NbRu8 (I4/mmm)

NbRu8 was derived from NbRh8 (I4/mmm) by replacing Rh by Ru.

VASP relaxed the cell in r2SCAN, with PBE PAW potentials (Nb_sv, Ru_pv), a 500 eV cutoff, Gaussian smearing of 0.1 eV. A copy was also relaxed with the machine-learned potential PET-OMat-S.

Computing times, on virtual CPUs of a shared AMD EPYC server
Method | k-points | One run
r2SCAN (VASP) | 9×9×9 | not given
rSCAN (Quantum ESPRESSO) | 9×9×9 | 9.2 min on 16 CPUs
OFR2 (VASP) | 9×9×9 | not given
PET-OMat-S | n/a | under 1 s on 1 CPU
One run is the wall time to compute the 9-atom cell from scratch, at fixed geometry with those k-points, plus any analysis of its bands, orbitals and charges, which differs between methods.

Optical values are for the mean permittivity over polarisations, from direct transitions, broadened by 0.1 eV or more, and lack excitons, local fields and phonons. They have a k-mesh of their own (12×12×12), which can leave them a few per cent off. Free electrons have Gaussian fillings of 0.2 eV here, and an assumed damping of 0.1 eV. In tests on known metals, the reflectance of orange or red light was typically 5 points off, but up to 30 in coloured ones such as copper and gold. In tests on known crystals, the index and extinction at 193 nm were typically 0.1 off, and at times 0.6. The density of states is a broadened average over interpolated bands, and can be 20% or more from the value at the Fermi level itself.

Property | r2SCAN | PET-OMat-S
Formation energy (eV/atom) | 0.033 | 0.054
Volume per atom (Å³) | 14.09 | 14.32
Reflectance at 589 nm (%) | 67.4 | n/a
Refractive index at 589 nm | 3.61 | n/a
Extinction coefficient at 193 nm | 2.56 | n/a
Bulk modulus (GPa) | n/a | 269
Density of states at E_F (states/eV per atom) | 1.08 | n/a

It has no band gap in r2SCAN, and the states at the Fermi level are mainly Ru d.

At 0 K, PET-OMat-S finds no imaginary vibration in a supercell of 72 atoms. In r2SCAN it is unstable against its elements.

{"space_group": "I4/mmm (No. 139)", "abc_angstrom": [8.157, 8.157, 3.811], "angles": [90, 90, 90], "sites": [["Nb", "2a", 0, 0, 0], ["Ru", "8h", 0.3273, 0.3273, 0], ["Ru", "8i", 0, 0.3373, 0]]}